Relaxed structures: CdSnPSb

Hydrostatic pressure was applied to CdSnPSb. The atoms and the lattice relaxed at each pressure.

CdSnPSb (R3m), at 2 GPa, relaxed in PBEsol (VASP):
{"group": "R3m", "cell": {"a": 4.317, "c": 21.427}, "sites": [["Cd", "3a", 0, 0, 0.5056], ["P", "3a", 0, 0, 0.6229], ["Sb", "3a", 0, 0, 0.1249], ["Sn", "3a", 0, 0, 0.9965]]}

CdSnPSb (R3m), at 4 GPa, relaxed in PBEsol (VASP):
{"group": "R3m", "cell": {"a": 4.267, "c": 21.241}, "sites": [["Cd", "3a", 0, 0, 0.494], ["P", "3a", 0, 0, 0.377], ["Sb", "3a", 0, 0, 0.8753], ["Sn", "3a", 0, 0, 0.0036]]}

CdSnPSb (R3m), at 6 GPa, relaxed in PBEsol (VASP):
{"group": "R3m", "cell": {"a": 4.222, "c": 21.09}, "sites": [["Cd", "3a", 0, 0, 0.5063], ["P", "3a", 0, 0, 0.623], ["Sb", "3a", 0, 0, 0.1243], ["Sn", "3a", 0, 0, 0.9963]]}
